Relaxed structures from a DFT study of interstitial Mg in GeO2 (P3121)

They can include metastable forms and reference structures, such as a clean host or a free molecule. Learned potentials proposed many of the starting structures, and made any amorphous part.

A periodic cell (Ge54MgO108, charge +1, atomic moments summing to 0.8 μB), relaxed in r2SCAN:
163
Lattice="7.4813 -4.3193 -11.3487 0 8.6387 -11.3487 7.4813 4.3193 11.3487" pbc="T T T"
O 5.72 4.797 -19.282
O 8.065 2.612 -17.495
Ge 6.393 2.383 -17.017
O 5.693 3.932 -16.568
O 6.156 1.312 -15.638
O 8.672 5.697 -15.566
Ge 4.633 4.26 -15.197
Ge 7.203 -0.014 -15.139
Ge 9.717 4.359 -15.078
O 6.107 7.325 -14.718
O 8.654 3.036 -14.61
O 11.158 7.296 -14.643
O 5.646 4.641 -13.799
O 8.216 0.373 -13.747
O 10.722 4.721 -13.677
Ge 6.298 6.21 -13.384
Ge 11.584 6.212 -13.298
Ge 8.853 1.932 -13.246
O 5.521 1.693 -12.798
O 2.996 6.038 -12.799
O 7.865 5.98 -12.593
O 5.496 6.862 -11.889
O 8.014 2.619 -11.842
O 11.436 6.934 -11.704
Ge 13.686 6.677 -11.46
Ge 6.333 2.371 -11.39
Ge 3.786 6.695 -11.383
Ge 8.853 -1.928 -11.35
O 8.181 -0.363 -10.9
O 10.775 3.893 -10.919
O 5.721 3.95 -10.864
Ge 7.483 6.221 -10.834
O 3.235 8.278 -10.848
O 8.079 8.019 -10.682
O 13.6 8.303 -10.699
Mg 10.055 7.573 -10.524
O 13.506 5.563 -10.076
O 6.13 1.334 -9.978
O 11.139 1.311 -9.961
O 3.642 5.641 -9.97
O 9.096 5.815 -10.024
O 8.69 -2.943 -9.917
Ge 7.196 0.023 -9.49
Ge 4.659 4.295 -9.476
Ge 9.84 4.291 -9.5
Ge 2.217 8.652 -9.45
Ge 12.457 8.664 -9.435
Ge 7.129 8.75 -9.342
O 6.172 -1.31 -8.955
O 3.633 2.959 -8.993
O 8.661 3.093 -8.983
O 1.161 7.341 -8.954
O 6.147 7.326 -8.919
O 11.294 7.377 -8.941
O 8.218 0.421 -8.109
O 5.697 4.682 -8.096
O 10.835 4.663 -8.091
O 3.25 9.003 -8.054
O 8.271 9.025 -8.039
Ge 3.831 1.915 -7.576
Ge 8.839 1.986 -7.604
Ge 1.353 6.246 -7.589
Ge 11.403 6.233 -7.562
Ge 6.409 -2.278 -7.497
Ge 6.285 6.23 -7.507
O 5.516 1.695 -7.118
O 10.51 1.73 -7.118
O 3.026 6.007 -7.084
O 7.985 5.998 -7.112
O 13.081 6.054 -7.112
O 8.074 -2.571 -7.036
O 3.03 2.61 -6.168
O 13.02 2.629 -6.187
O 8.001 2.658 -6.203
O 10.5 6.935 -6.227
O 10.58 -1.698 -6.139
O 5.554 -1.602 -6.114
O 5.478 6.948 -6.132
Ge 3.875 -1.901 -5.67
Ge 1.356 2.366 -5.673
Ge 6.328 2.408 -5.719
Ge 11.347 2.385 -5.706
Ge 3.794 6.71 -5.654
Ge 8.831 6.683 -5.712
Ge 8.91 -1.904 -5.629
O 8.178 8.242 -5.252
O 3.187 -0.367 -5.165
O 8.238 -0.336 -5.192
O 0.719 3.938 -5.2
O 10.697 3.946 -5.21
O 5.672 3.968 -5.238
O 3.204 8.289 -5.157
O 6.128 9.902 -4.363
O 1.151 1.325 -4.263
O 11.149 1.322 -4.308
O 6.145 1.351 -4.314
O 3.624 5.637 -4.264
O 8.646 5.628 -4.311
O 11.117 9.945 -4.321
Ge 2.166 -0.025 -3.759
Ge 7.178 0.019 -3.828
Ge 12.187 -0.007 -3.802
Ge 4.686 4.309 -3.808
Ge 9.684 4.3 -3.809
Ge 7.208 8.622 -3.816
O 3.657 2.971 -3.317
O 8.609 2.989 -3.323
O 13.637 2.988 -3.273
O 11.098 7.238 -3.349
O 6.163 7.294 -3.32
O 8.582 11.63 -3.264
O 8.322 8.944 -2.491
O 3.207 0.349 -2.379
O 8.136 0.354 -2.387
O 13.184 0.351 -2.382
O 10.687 4.636 -2.391
O 5.739 4.65 -2.43
Ge 3.835 1.922 -1.909
Ge 8.788 1.923 -1.934
Ge 13.854 1.902 -1.897
Ge 6.383 6.217 -1.943
Ge 11.317 6.212 -1.922
Ge 8.767 10.536 -1.877
O 5.848 10.251 -1.713
O 10.459 1.633 -1.458
O 8.058 5.983 -1.454
O 0.561 1.681 -1.402
O 5.511 1.675 -1.411
O 3.045 5.974 -1.432
O 8.015 2.547 -0.47
O 12.998 2.533 -0.477
O 3.043 2.629 -0.497
O 5.575 6.875 -0.518
O 10.53 6.895 -0.498
O 7.979 11.135 -0.434
Ge 11.316 2.273 -0.06
Ge 6.316 2.405 -0.026
Ge 3.904 6.638 -0.041
Ge 8.841 6.679 -0.03
O 10.747 3.816 0.537
O 5.705 3.972 0.469
O 8.225 8.245 0.462
O 11.109 0.956 1.156
O 8.649 5.581 1.338
O 6.099 1.381 1.412
Ge 7.159 8.654 1.814
Ge 4.711 4.318 1.896
Ge 9.692 4.282 1.874
O 6.172 7.288 2.34
O 8.666 2.938 2.365
O 3.659 2.996 2.384
O 8.155 9.035 3.231
O 5.729 4.685 3.287
O 10.684 4.665 3.283
Ge 3.876 1.933 3.776
Ge 8.88 1.97 3.824
Ge 6.366 6.26 3.757
O 5.573 1.722 4.213
O 10.573 1.752 4.236
O 8.034 6.007 4.255
O 8.045 2.647 5.212
Ge 6.357 2.387 5.655
O 5.736 3.952 6.158

A periodic cell (Ge54MgO108, charge +2), relaxed in r2SCAN:
163
Lattice="7.4813 -4.3193 -11.3487 0 8.6387 -11.3487 7.4813 4.3193 11.3487" pbc="T T T"
O 8.02 2.559 -17.447
Ge 6.322 2.367 -16.993
O 5.726 3.951 -16.519
O 6.145 1.302 -15.6
O 3.681 5.653 -15.614
O 8.671 5.666 -15.636
Ge 9.706 4.32 -15.169
Ge 7.22 -0.008 -15.129
Ge 4.712 4.317 -15.117
O 8.681 2.984 -14.664
O 11.179 7.282 -14.676
O 6.172 7.327 -14.627
O 10.742 4.659 -13.781
O 8.225 0.36 -13.724
O 5.717 4.694 -13.71
Ge 8.872 1.931 -13.258
Ge 11.387 6.219 -13.279
Ge 6.369 6.253 -13.24
O 5.566 1.68 -12.757
O 3.038 5.969 -12.778
O 8.041 6.011 -12.764
O 10.568 6.907 -11.871
O 8.065 2.615 -11.844
O 5.515 6.962 -11.842
Ge 6.391 2.373 -11.361
Ge 3.868 6.576 -11.367
Ge 8.903 6.67 -11.374
Ge 8.78 -2.022 -11.343
O 10.725 3.926 -10.856
O 13.237 8.221 -10.862
O 8.279 8.253 -10.887
O 8.306 -0.428 -10.816
O 5.75 3.933 -10.849
O 3.212 8.161 -10.791
O 8.554 -3.126 -9.973
O 6.213 1.306 -9.963
O 11.187 1.256 -9.989
O 8.679 5.637 -9.962
O 3.671 5.577 -9.942
O 13.654 5.587 -9.939
Ge 9.71 4.298 -9.456
Ge 7.317 8.58 -9.461
Ge 12.213 8.597 -9.472
Ge 7.241 -0.016 -9.447
Ge 4.736 4.254 -9.443
Ge 2.036 8.474 -9.437
O 6.197 -1.354 -8.989
O 8.667 2.966 -8.973
O 6.17 7.337 -8.982
O 11.16 7.277 -8.985
O 3.696 2.933 -8.945
O 1.071 7.174 -8.869
O 3.382 9.09 -8.41
O 8.264 0.342 -8.053
O 10.72 4.661 -8.057
O 13.223 8.967 -8.069
O 5.73 4.682 -8.049
O 8.257 8.993 -8.049
Ge 6.354 -2.418 -7.588
Ge 8.861 1.927 -7.558
Ge 6.362 6.25 -7.579
Ge 11.352 6.23 -7.574
Ge 3.882 1.882 -7.536
Ge 1.328 6.102 -7.458
O 8.04 -2.655 -7.106
O 10.544 1.699 -7.087
O 3.041 6.008 -7.086
O 8.037 6.031 -7.104
O 13.026 5.998 -7.072
O 5.559 1.669 -7.046
O 5.517 10.256 -7.028
O 5.567 -1.717 -6.171
O 10.464 -1.632 -6.25
O 8.037 2.617 -6.154
O 10.538 6.942 -6.178
O 5.53 6.963 -6.193
O 3.071 2.596 -6.136
O 13.048 2.607 -6.14
Ge 3.892 -1.952 -5.68
Ge 8.801 -1.922 -5.693
Ge 1.394 2.371 -5.654
Ge 6.367 2.391 -5.653
Ge 11.362 2.386 -5.681
Ge 3.867 6.713 -5.686
Ge 8.864 6.711 -5.695
O 3.188 8.289 -5.274
O 3.242 -0.385 -5.211
O 8.195 -0.35 -5.203
O 0.769 3.946 -5.174
O 5.716 3.957 -5.173
O 10.756 3.967 -5.21
O 8.22 8.273 -5.202
O 11.164 1.312 -4.287
O 3.689 5.681 -4.263
O 8.674 5.652 -4.293
O 6.182 9.949 -4.256
O 1.212 1.315 -4.247
O 6.176 1.372 -4.208
Ge 2.242 -0.037 -3.804
Ge 7.214 0.011 -3.776
Ge 12.214 -0.017 -3.805
Ge 9.746 4.344 -3.814
Ge 4.74 4.362 -3.766
Ge 7.217 8.604 -3.789
O 8.727 2.976 -3.353
O 13.668 2.963 -3.32
O 6.18 7.268 -3.3
O 11.16 7.3 -3.285
O 8.672 11.614 -3.281
O 3.646 3.082 -3.2
O 3.318 0.342 -2.437
O 13.244 0.326 -2.409
O 8.252 0.368 -2.387
O 5.757 4.662 -2.355
O 10.734 4.674 -2.39
O 8.218 8.966 -2.379
Ge 9.007 1.902 -1.993
Ge 3.882 1.915 -1.933
Ge 13.861 1.9 -1.934
Ge 6.396 6.241 -1.878
Ge 11.372 6.238 -1.889
Ge 8.836 10.535 -1.896
O 0.597 1.679 -1.47
O 10.653 1.664 -1.446
O 3.06 5.98 -1.41
O 8.064 5.987 -1.394
O 5.57 10.286 -1.417
O 5.447 1.62 -1.138
O 8.208 2.643 -0.573
O 13.106 2.581 -0.489
O 5.56 6.921 -0.478
O 10.561 6.929 -0.479
O 8.052 11.221 -0.464
O 3.066 2.272 -0.346
Ge 11.424 2.365 -0.008
Ge 6.582 2.471 -0.045
Ge 3.878 6.692 -0.017
Ge 8.891 6.678 0.008
Ge 6.364 10.962 0.007
O 10.778 3.927 0.477
O 5.89 3.982 0.499
O 8.243 8.237 0.506
Mg 4.279 1.186 0.985
O 6.258 1.293 1.309
O 11.189 1.301 1.379
O 8.701 5.603 1.398
Ge 9.762 4.286 1.877
Ge 4.843 4.361 1.881
Ge 7.205 8.567 1.893
O 3.963 2.836 2.248
O 8.693 2.955 2.348
O 6.176 7.221 2.377
O 10.745 4.634 3.303
O 8.197 8.88 3.334
O 5.742 4.648 3.353
Ge 3.875 1.929 3.82
Ge 8.892 1.93 3.776
Ge 6.393 6.229 3.823
O 10.559 1.676 4.261
O 8.063 5.973 4.298
O 8.042 2.608 5.164
Ge 6.386 2.356 5.689
O 5.734 3.926 6.135

A periodic cell (Ge24MgO48, charge +2), relaxed in r2SCAN:
73
Lattice="-4.9875 -8.6387 0 -9.9751 0 0 0 0 -11.3487" pbc="T T T"
Mg -14.87 -8.495 -11.343
Ge -3.507 -6.071 -11.347
Ge -6.11 -1.938 -11.335
O -9.238 -4.701 -10.851
O -6.761 -0.365 -10.87
O -4.186 -4.573 -10.808
O -1.678 -0.547 -10.796
O -13.727 -7.401 -10.121
O -8.751 -7.354 -9.991
O -11.378 -3.179 -9.904
O -6.321 -2.98 -9.928
Ge -12.599 -8.621 -9.371
Ge -10.222 -4.426 -9.411
Ge -5.263 -4.281 -9.407
Ge -2.761 -0.031 -9.423
O -6.214 -5.708 -9.022
O -3.786 -1.371 -8.977
O -8.786 -1.246 -8.993
O -11.23 -5.786 -8.946
O -6.646 -8.288 -8.107
O -9.223 -3.936 -8.056
O -11.637 -8.307 -7.959
O -4.262 -3.951 -8.003
Ge -6.051 -6.714 -7.569
Ge -8.62 -2.349 -7.592
Ge -11.018 -6.725 -7.457
Ge -3.616 -2.385 -7.524
O -4.363 -6.938 -7.108
O -1.932 -2.599 -7.076
O -6.931 -2.544 -7.137
O -9.332 -6.942 -7.036
O -6.849 -6 -6.17
O -9.412 -1.664 -6.177
O -4.448 -1.636 -6.163
O -11.879 -5.993 -6.113
Ge -3.596 -6.23 -5.675
Ge -6.137 -1.852 -5.719
Ge -1.106 -1.91 -5.675
Ge -8.511 -6.236 -5.633
O -9.17 -4.665 -5.189
O -4.23 -4.643 -5.237
O -6.76 -0.294 -5.181
O -1.724 -0.34 -5.173
O -11.266 -2.971 -4.275
O -6.335 -2.92 -4.318
O -8.717 -7.27 -4.216
O -13.803 -7.248 -4.242
Ge -5.298 -4.268 -3.895
Ge -12.764 -8.598 -3.782
Ge -7.704 -8.634 -3.759
Ge -10.237 -4.323 -3.829
O -6.349 -5.603 -3.394
O -11.27 -5.665 -3.349
O -3.787 -1.313 -3.296
O -8.842 -1.262 -3.244
O -6.668 -8.233 -2.355
O -9.273 -3.967 -2.376
O -4.383 -3.978 -2.405
O -11.809 -8.237 -2.33
Ge -6.153 -6.587 -1.976
Ge -11.055 -6.697 -1.945
Ge -8.625 -2.41 -1.93
Ge -3.713 -2.424 -1.941
O -9.399 -6.962 -1.424
O -2.055 -2.801 -1.447
O -6.984 -2.619 -1.362
O -4.537 -6.957 -1.218
O -9.612 -1.732 -0.555
O -6.916 -6.026 -0.487
O -11.846 -5.912 -0.544
O -4.445 -1.709 -0.501
Ge -8.601 -6.257 -0.019
Ge -1.292 -2.232 -0.001

A periodic cell (Ge24MgO48, charge +2), relaxed in HSE06:
73
Lattice="-4.9875 -8.6387 0 -9.9751 0 0 0 0 -11.3487" pbc="T T T"
Ge -3.722 -6.335 -11.334
Ge -8.404 -6.145 -11.343
Ge -11.09 -1.961 -11.347
O -4.209 -4.773 -10.788
O -9.053 -4.646 -10.785
O -6.783 -0.469 -10.769
O -1.709 -0.419 -10.803
Mg -10.684 -7.417 -10.383
O -13.9 -7.444 -9.993
O -8.676 -7.322 -10.016
O -11.218 -3.06 -9.989
O -6.266 -3.05 -9.98
Ge -10.11 -4.265 -9.443
Ge -5.228 -4.333 -9.432
Ge -7.937 -0.118 -9.442
Ge -2.671 -0.026 -9.422
O -10.978 -5.759 -9.072
O -6.269 -5.638 -8.948
O -3.784 -1.261 -8.937
O -8.868 -1.394 -8.828
O -11.606 -8.111 -8.442
O -4.239 -3.887 -8.077
O -6.731 -8.218 -8.039
O -9.25 -3.955 -7.976
Ge -3.636 -2.342 -7.559
Ge -11.108 -6.675 -7.536
Ge -6.154 -6.659 -7.534
Ge -8.637 -2.428 -7.418
O -1.984 -2.551 -7.062
O -9.517 -6.989 -6.954
O -4.505 -6.885 -7.036
O -6.96 -2.561 -7.041
O -12.021 -5.968 -6.273
O -7.032 -5.993 -6.193
O -4.473 -1.677 -6.188
O -9.483 -1.736 -6.082
Ge -3.672 -6.207 -5.668
Ge -6.106 -1.912 -5.661
Ge -8.648 -6.255 -5.618
Ge -1.185 -1.917 -5.648
O -4.236 -4.652 -5.161
O -6.781 -0.364 -5.229
O -1.793 -0.366 -5.157
O -9.307 -4.72 -5.141
O -13.714 -7.266 -4.289
O -11.313 -2.975 -4.269
O -6.266 -2.949 -4.276
O -8.761 -7.269 -4.202
Ge -12.707 -8.6 -3.814
Ge -7.758 -8.626 -3.771
Ge -5.229 -4.251 -3.783
Ge -10.254 -4.245 -3.76
O -6.225 -5.613 -3.35
O -11.28 -5.529 -3.152
O -3.787 -1.287 -3.245
O -8.75 -1.236 -3.244
O -11.64 -8.212 -2.477
O -6.769 -8.212 -2.391
O -9.249 -3.865 -2.392
O -4.283 -3.876 -2.368
Ge -6.048 -6.691 -2.013
Ge -11.116 -6.677 -1.893
Ge -8.614 -2.324 -1.898
Ge -3.635 -2.342 -1.872
O -4.42 -6.922 -1.453
O -6.976 -2.605 -1.394
O -1.997 -2.598 -1.351
O -9.616 -6.962 -1.001
O -6.833 -5.974 -0.605
O -9.441 -1.708 -0.486
O -4.5 -1.671 -0.497
O -11.968 -6.335 -0.353
Ge -6.126 -2.021 -0.013

A periodic cell (Ge24MgO48, charge +1, net moment 1 μB), relaxed in HSE06:
73
Lattice="-4.9875 -8.6387 0 -9.9751 0 0 0 0 -11.3487" pbc="T T T"
Ge -4.96 -6.728 -10.89
O -6.671 -0.431 -10.905
O -1.697 -0.553 -10.774
O -4.383 -4.954 -10.673
O -8.805 -4.733 -10.682
Mg -12.37 -5.385 -10.542
O -11.268 -3.374 -10.261
O -8.859 -7.469 -10.164
O -13.338 -7.146 -10.068
O -6.281 -2.945 -9.94
Ge -12.571 -8.617 -9.514
Ge -9.961 -4.289 -9.483
Ge -2.8 -0.023 -9.519
Ge -5.309 -4.229 -9.344
O -11.119 -5.54 -8.961
O -3.776 -1.337 -8.95
O -8.729 -1.156 -8.95
O -6.305 -5.57 -8.85
O -6.801 -8.181 -8.16
O -11.582 -8.204 -8.143
O -4.19 -3.887 -8.069
O -9.216 -3.725 -8.052
Ge -11.053 -6.659 -7.579
Ge -8.569 -2.193 -7.552
Ge -6.159 -6.706 -7.519
Ge -3.594 -2.335 -7.534
O -4.498 -6.962 -7.07
O -9.398 -6.776 -7.123
O -1.932 -2.577 -7.104
O -6.929 -2.471 -7.071
O -11.98 -6.014 -6.268
O -4.439 -1.692 -6.164
O -9.446 -1.588 -6.186
O -6.947 -6.042 -6.128
Ge -3.632 -6.285 -5.704
Ge -8.609 -6.219 -5.666
Ge -6.087 -1.896 -5.651
Ge -1.113 -1.906 -5.713
O -1.842 -0.402 -5.265
O -9.207 -4.676 -5.163
O -4.272 -4.749 -5.215
O -6.682 -0.357 -5.12
O -8.848 -7.372 -4.393
O -13.707 -7.303 -4.298
O -11.227 -2.959 -4.336
O -6.277 -3.023 -4.341
Ge -2.818 -0.02 -3.872
Ge -10.217 -4.266 -3.804
Ge -5.262 -4.339 -3.841
Ge -12.653 -8.569 -3.739
O -11.219 -5.588 -3.293
O -6.318 -5.622 -3.323
O -3.843 -1.306 -3.311
O -8.687 -1.238 -3.225
O -6.71 -8.308 -2.567
O -4.263 -3.942 -2.47
O -11.67 -8.146 -2.368
O -9.231 -3.868 -2.424
Ge -6.178 -6.756 -2.024
Ge -10.839 -6.672 -1.972
Ge -3.649 -2.401 -1.98
Ge -8.573 -2.353 -1.902
O -9.104 -6.924 -1.734
O -2 -2.645 -1.477
O -6.942 -2.646 -1.383
O -4.605 -6.969 -1.27
O -6.945 -6.215 -0.509
O -9.459 -1.778 -0.503
O -4.422 -1.833 -0.52
O -11.004 -6.029 -0.377
Ge -8.736 -6.306 -0.124
Ge -11.119 -2.051 -0.093
Ge -6.08 -1.979 -0.035

A periodic cell (Ge24MgO48), relaxed in HSE06:
73
Lattice="-4.9875 -8.6387 0 -9.9751 0 0 0 0 -11.3487" pbc="T T T"
O -6.486 -0.425 -10.885
O -8.959 -4.707 -10.801
O -1.812 -0.609 -10.848
Ge -4.993 -6.967 -10.684
O -4.506 -5.048 -10.56
Mg -12.546 -5.325 -10.436
O -11.323 -3.315 -10.187
O -8.705 -7.338 -10.087
O -13.183 -7.161 -10.042
O -6.345 -2.961 -9.947
Ge -12.434 -8.611 -9.516
Ge -7.723 -8.638 -9.504
Ge -10.005 -4.281 -9.508
Ge -5.405 -4.259 -9.306
O -11.084 -5.585 -8.986
O -8.617 -1.156 -8.988
O -3.803 -1.246 -8.93
O -6.53 -5.369 -8.589
O -11.454 -8.258 -8.108
O -6.766 -8.214 -8.107
O -4.182 -3.844 -8.126
O -9.232 -3.709 -8.094
Ge -10.968 -6.683 -7.59
Ge -3.61 -2.303 -7.562
Ge -8.537 -2.193 -7.594
Ge -6.161 -6.697 -7.516
O -4.459 -6.894 -7.18
O -9.322 -6.766 -7.095
O -6.919 -2.496 -7.054
O -1.94 -2.53 -7.137
O -11.934 -6.032 -6.311
O -4.432 -1.696 -6.155
O -9.439 -1.571 -6.244
O -6.864 -6.207 -6.006
Ge -13.572 -6.29 -5.782
Ge -1.098 -1.903 -5.741
Ge -8.547 -6.256 -5.612
Ge -6.077 -1.917 -5.634
O -4.215 -4.745 -5.285
O -9.088 -4.675 -5.164
O -1.803 -0.421 -5.195
O -6.677 -0.39 -5.083
O -13.732 -7.336 -4.402
O -11.191 -3.005 -4.407
O -8.842 -7.394 -4.338
O -6.236 -3.071 -4.345
Ge -5.194 -4.388 -3.889
Ge -10.169 -4.291 -3.844
Ge -2.804 -0.038 -3.821
Ge -12.691 -8.568 -3.742
O -11.135 -5.665 -3.461
O -6.177 -5.714 -3.372
O -3.845 -1.33 -3.29
O -8.725 -1.251 -3.241
O -6.774 -8.278 -2.477
O -4.177 -4.004 -2.535
O -9.213 -3.878 -2.446
O -11.803 -8.074 -2.349
Ge -6.058 -6.765 -1.994
Ge -3.603 -2.469 -1.998
Ge -11.106 -6.523 -1.916
Ge -8.588 -2.354 -1.903
O -1.924 -2.599 -1.571
O -9.446 -6.95 -1.473
O -6.936 -2.582 -1.413
O -4.585 -7.059 -1.154
O -6.98 -6.015 -0.692
O -11.657 -5.534 -0.683
O -4.372 -2.019 -0.499
O -9.461 -1.819 -0.48
Ge -8.593 -6.281 -0.133
Ge -11.137 -2.087 -0.107
Ge -6.043 -2.017 -0.036

A periodic cell (Ge24MgO48, charge +1, net moment 1 μB), relaxed in HSE06:
73
Lattice="-4.9875 -8.6387 0 -9.9751 0 0 0 0 -11.3487" pbc="T T T"
Ge -13.637 -6.397 -11.315
Ge -6.203 -1.954 -11.292
Ge -1.153 -1.938 -11.343
O -4.147 -4.802 -10.82
O -9.065 -4.655 -10.787
O -1.734 -0.399 -10.779
O -6.867 -0.476 -10.631
Mg -10.803 -7.468 -10.223
O -8.762 -7.342 -10.081
O -13.876 -7.454 -9.976
O -11.265 -3.092 -10.035
O -6.238 -3.097 -9.997
Ge -5.181 -4.362 -9.484
Ge -7.708 -8.629 -9.422
Ge -10.131 -4.262 -9.45
O -11.032 -5.729 -9.064
O -8.867 -1.786 -9.092
Ge -8.038 -0.167 -9.146
O -6.249 -5.634 -8.957
O -3.789 -1.263 -8.942
O -11.385 -8.107 -8.382
O -4.212 -3.911 -8.108
O -6.785 -8.166 -8.035
O -9.351 -4.071 -7.907
Ge -3.652 -2.357 -7.578
Ge -11.024 -6.643 -7.509
Ge -6.132 -6.632 -7.535
Ge -8.682 -2.51 -7.505
O -2.003 -2.546 -7.071
O -4.486 -6.87 -7.032
O -7.013 -2.645 -7.042
O -9.415 -6.883 -6.932
O -11.975 -5.947 -6.253
O -6.945 -5.944 -6.157
O -9.5 -1.716 -6.188
O -4.514 -1.72 -6.212
Ge -3.633 -6.193 -5.677
Ge -6.154 -1.949 -5.699
Ge -1.175 -1.911 -5.677
Ge -8.565 -6.192 -5.58
O -6.778 -0.385 -5.254
O -1.792 -0.371 -5.16
O -9.24 -4.675 -5.076
O -4.21 -4.649 -5.139
O -13.685 -7.26 -4.305
O -11.298 -2.964 -4.294
O -6.281 -2.964 -4.29
O -8.706 -7.242 -4.199
Ge -12.69 -8.604 -3.837
Ge -7.729 -8.612 -3.758
Ge -5.229 -4.247 -3.781
Ge -10.261 -4.233 -3.739
O -6.216 -5.605 -3.316
O -8.737 -1.243 -3.286
O -11.301 -5.514 -3.156
O -3.803 -1.236 -3.23
O -11.619 -8.215 -2.507
O -6.7 -8.216 -2.403
O -9.287 -3.83 -2.359
O -4.316 -3.826 -2.363
Ge -6.019 -6.686 -1.977
Ge -11.076 -6.686 -1.915
Ge -8.643 -2.284 -1.895
Ge -3.705 -2.286 -1.843
O -4.371 -6.897 -1.472
O -7.022 -2.553 -1.351
O -2.065 -2.55 -1.339
O -9.474 -6.886 -1.248
O -6.82 -6.018 -0.557
O -9.52 -1.623 -0.551
O -4.578 -1.607 -0.487
O -11.889 -6.392 -0.35
Ge -8.441 -6.15 -0.039

A periodic cell (Ge24MgO48, charge +2), relaxed in DD-RSH-CAM:
73
Lattice="-4.9875 -8.6387 0 -9.9751 0 0 0 0 -11.3487" pbc="T T T"
Ge -3.73 -6.36 -11.32
Ge -8.426 -6.173 -11.341
Ge -11.102 -1.963 -11.342
O -4.22 -4.832 -10.754
O -9.03 -4.691 -10.757
O -1.72 -0.46 -10.759
O -6.749 -0.478 -10.74
Mg -10.684 -7.416 -10.386
O -13.872 -7.486 -10.023
O -8.686 -7.354 -10.044
O -11.161 -3.079 -10.023
O -6.224 -3.061 -10.022
Ge -10.085 -4.27 -9.458
Ge -5.218 -4.325 -9.437
Ge -7.901 -0.112 -9.444
Ge -2.68 -0.018 -9.418
O -10.929 -5.754 -9.076
O -6.243 -5.598 -8.913
O -3.763 -1.234 -8.9
O -8.805 -1.362 -8.796
O -11.609 -8.055 -8.477
O -6.749 -8.154 -8.079
O -4.241 -3.835 -8.119
O -9.252 -3.912 -8.011
Ge -11.109 -6.655 -7.566
Ge -3.648 -2.326 -7.558
Ge -6.173 -6.633 -7.533
Ge -8.647 -2.419 -7.423
O -4.563 -6.864 -6.999
O -7.003 -2.557 -6.999
O -2.029 -2.538 -7.033
O -9.56 -6.964 -6.941
O -12.067 -5.996 -6.344
O -7.088 -6.013 -6.224
O -4.52 -1.702 -6.22
O -9.525 -1.775 -6.112
Ge -3.669 -6.224 -5.681
Ge -6.117 -1.936 -5.654
Ge -8.669 -6.277 -5.623
Ge -1.196 -1.952 -5.646
O -6.767 -0.417 -5.181
O -9.329 -4.781 -5.107
O -4.215 -4.7 -5.132
O -1.79 -0.43 -5.131
O -13.649 -7.275 -4.323
O -8.725 -7.308 -4.25
O -11.281 -3.019 -4.298
O -6.214 -2.984 -4.301
Ge -12.678 -8.592 -3.808
Ge -7.733 -8.629 -3.777
Ge -5.194 -4.26 -3.786
Ge -10.239 -4.257 -3.749
O -6.171 -5.596 -3.319
O -3.744 -1.258 -3.213
O -8.706 -1.196 -3.211
O -11.229 -5.505 -3.083
O -11.639 -8.162 -2.49
O -6.752 -8.172 -2.433
O -9.236 -3.805 -2.431
O -4.272 -3.831 -2.397
Ge -6.052 -6.678 -2.008
Ge -11.13 -6.667 -1.864
Ge -8.628 -2.295 -1.899
Ge -3.643 -2.324 -1.873
O -4.456 -6.899 -1.419
O -7.023 -2.559 -1.354
O -2.041 -2.569 -1.309
O -9.663 -6.933 -0.964
O -6.89 -6.014 -0.636
O -9.488 -1.712 -0.52
O -4.534 -1.678 -0.533
O -11.997 -6.375 -0.351
Ge -6.128 -2.011 -0.016

A periodic cell (Ge24MgO48, charge +1, net moment 1 μB), relaxed in DD-RSH-CAM:
73
Lattice="-4.9875 -8.6387 0 -9.9751 0 0 0 0 -11.3487" pbc="T T T"
Ge -4.884 -6.803 -10.904
O -6.596 -0.439 -10.844
O -8.901 -4.808 -10.745
O -1.667 -0.619 -10.72
O -4.486 -5.049 -10.619
Mg -12.495 -5.295 -10.393
O -11.257 -3.375 -10.247
O -8.676 -7.444 -10.134
O -13.339 -7.178 -10.022
O -6.307 -2.991 -9.999
Ge -12.526 -8.611 -9.502
Ge -9.982 -4.326 -9.523
Ge -2.713 -0.043 -9.473
Ge -5.387 -4.255 -9.342
O -11.092 -5.566 -8.963
O -8.641 -1.165 -8.957
O -3.747 -1.271 -8.892
O -6.377 -5.499 -8.717
O -11.559 -8.174 -8.152
O -6.716 -8.162 -8.163
O -4.165 -3.844 -8.214
O -9.222 -3.707 -8.148
Ge -11.029 -6.657 -7.581
Ge -3.624 -2.343 -7.554
Ge -8.588 -2.211 -7.59
Ge -6.158 -6.694 -7.482
O -4.506 -6.891 -7.062
O -9.41 -6.768 -7.077
O -1.994 -2.576 -7.087
O -6.994 -2.494 -7.035
O -11.988 -6.03 -6.318
O -9.513 -1.607 -6.282
O -4.505 -1.772 -6.205
O -6.96 -6.146 -6.082
Ge -13.58 -6.281 -5.72
Ge -6.123 -1.939 -5.651
Ge -1.135 -1.926 -5.74
Ge -8.61 -6.251 -5.637
O -4.236 -4.768 -5.221
O -9.162 -4.711 -5.154
O -1.871 -0.463 -5.238
O -6.694 -0.429 -5.09
O -8.816 -7.386 -4.372
O -13.647 -7.313 -4.353
O -6.229 -3.066 -4.362
O -11.159 -2.979 -4.392
Ge -5.194 -4.335 -3.86
Ge -2.822 -0.038 -3.871
Ge -10.168 -4.259 -3.829
Ge -12.618 -8.548 -3.734
O -11.13 -5.576 -3.343
O -6.175 -5.637 -3.316
O -3.813 -1.299 -3.27
O -8.666 -1.165 -3.18
O -6.759 -8.253 -2.577
O -4.218 -3.907 -2.517
O -9.193 -3.798 -2.491
O -11.656 -8.057 -2.413
Ge -6.08 -6.782 -2.067
Ge -3.637 -2.398 -1.967
Ge -11.009 -6.537 -1.9
Ge -8.581 -2.312 -1.913
O -9.322 -6.847 -1.518
O -2.004 -2.563 -1.469
O -6.968 -2.552 -1.379
O -4.578 -7.062 -1.258
O -6.864 -6.221 -0.584
O -11.593 -5.781 -0.542
O -4.442 -1.924 -0.517
O -9.478 -1.832 -0.513
Ge -8.534 -6.341 -0.097
Ge -11.113 -2.086 -0.081
Ge -6.084 -1.976 -0.034
